Relaxed structures: SiSn

In SiSn, every Sn atom was replaced by C or Ge. Each began in the structure of SiSn, and the atoms and the lattice relaxed within its symmetry.

SiSn (F-43m), relaxed in AM05 (Quantum ESPRESSO):
{"group": "F-43m", "cell": {"a": 6.006}, "sites": [["Si", "4d", 0.25, 0.25, 0.75], ["Sn", "4b", 0, 0, 0.5]]}

SiSn (F-43m), relaxed in rSCAN (GPAW):
{"group": "F-43m", "cell": {"a": 6.01}, "sites": [["Si", "4d", 0.25, 0.25, 0.75], ["Sn", "4b", 0, 0, 0.5]]}

SiGe (F-43m), held on the lattice of SiSn, relaxed in r2SCAN (VASP):
{"group": "F-43m", "cell": {"a": 6.014}, "sites": [["Ge", "4b", 0, 0, 0.5], ["Si", "4d", 0.25, 0.25, 0.75]]}

SiGe (F-43m), held on the lattice of SiSn, relaxed in PBEsol (VASP):
{"group": "F-43m", "cell": {"a": 5.995}, "sites": [["Ge", "4b", 0, 0, 0.5], ["Si", "4d", 0.25, 0.25, 0.75]]}

SiGe (F-43m), held on the lattice of SiSn, relaxed in AM05 (Quantum ESPRESSO):
{"group": "F-43m", "cell": {"a": 6.006}, "sites": [["Ge", "4b", 0, 0, 0.5], ["Si", "4d", 0.25, 0.25, 0.75]]}

SiGe (F-43m), held on the lattice of SiSn, relaxed in rSCAN (GPAW):
{"group": "F-43m", "cell": {"a": 6.01}, "sites": [["Ge", "4b", 0, 0, 0.5], ["Si", "4d", 0.25, 0.25, 0.75]]}

SiGe (F-43m), held on the lattice of SiSn, relaxed in LDA (CP2K):
{"group": "F-43m", "cell": {"a": 5.916}, "sites": [["Ge", "4b", 0, 0, 0.5], ["Si", "4d", 0.25, 0.25, 0.75]]}
